Relaxed structures: AgAlSe2

Hydrostatic pressure was applied to AgAlSe2. The atoms and the lattice relaxed at each pressure.

AgAlSe2 (I-42d), at 1.5 GPa, relaxed in PBE (VASP):
{"group": "I-42d", "cell": {"a": 5.982, "c": 11.001}, "sites": [["Ag", "4a", 0, 0, 0], ["Al", "4b", 0, 0, 0.5], ["Se", "8d", 0.2158, 0.25, 0.625]]}

AgAlSe2 (I-42d), at 3 GPa, relaxed in PBE (VASP):
{"group": "I-42d", "cell": {"a": 5.944, "c": 10.882}, "sites": [["Ag", "4a", 0, 0, 0], ["Al", "4b", 0, 0, 0.5], ["Se", "8d", 0.2167, 0.25, 0.625]]}

AgAlSe2 (I-42d), at 6 GPa, relaxed in PBE (VASP):
{"group": "I-42d", "cell": {"a": 5.888, "c": 10.641}, "sites": [["Ag", "4a", 0, 0, 0], ["Al", "4b", 0, 0, 0.5], ["Se", "8d", 0.2181, 0.25, 0.625]]}
